Crystal record: KNaMgF4 (I4mm)

The starting structure is that of K2MgF4 (I4/mmm), with half of the K replaced by Na in one ordered arrangement.

Structure relaxed by PBEsol in the program GPAW. Also run on that structure: G0W0@PBE (VASP) and mBJ (VASP). Relaxed separately: the machine-learned potential SevenNet-l3i5.

Computing times, on virtual CPUs of a shared server
Method | k-points | One run
PBEsol (GPAW) | 6×6×6 | 3.2 min on 2 CPUs
mBJ (VASP) | 6×6×6 | not given
HSE06@PBE (GPAW) | 4×4×4 | 9.3 min on 2 CPUs
G0W0@PBE (VASP) | 3×3×3 | not given
SevenNet-l3i5 | n/a | under 1 s on 1 CPU
One run is the wall time to compute the 7-atom cell from scratch, at fixed geometry with those k-points, plus any analysis of its bands, orbitals and charges, which differs between methods.

A machine-learned potential finds that this structure, once disturbed, distorts and gains at least 7 meV per atom. The G0W0@PBE k-mesh misses a band edge, which was reached by a step of 0.11 eV along the PBEsol bands.

The crystal is tetragonal (I4mm). Its primitive cell in POSCAR format:
KNaMgF4
1.0
-3.9223 0 0
0 -3.9223 0
-1.9611 1.9611 6.2548
F Na Mg K
4 1 1 1
Direct
0.5039 0.9961 0.9922
0.0039 0.4961 0.9922
0.8377 0.1623 0.3247
0.1569 0.8431 0.6862
0.6459 0.3541 0.7082
0.0001 0.9999 0.9997
0.3516 0.6484 0.2968

Mg has 6 F at 1.96 to 2.03 Å.

At 0 K, SevenNet-l3i5 finds it unstable, with imaginary vibration at the zone centre (down to 66i cm⁻¹).

Property | Method and value
Band gap (eV) | PBEsol gives 6.11, G0W0@PBE gives 10.17, mBJ gives 10.72
Formation energy (eV/atom) | PBEsol gives −3.062, SevenNet-l3i5 gives −3.117
Volume per atom (Å³) | PBEsol gives 13.75, SevenNet-l3i5 gives 14.37
Harmonic-mean electron mass (m_e) | PBEsol gives 0.566, mBJ gives 0.654

In PBEsol the gap is indirect; the valence edge is mainly F p; the conduction edge is mainly Na s and F s.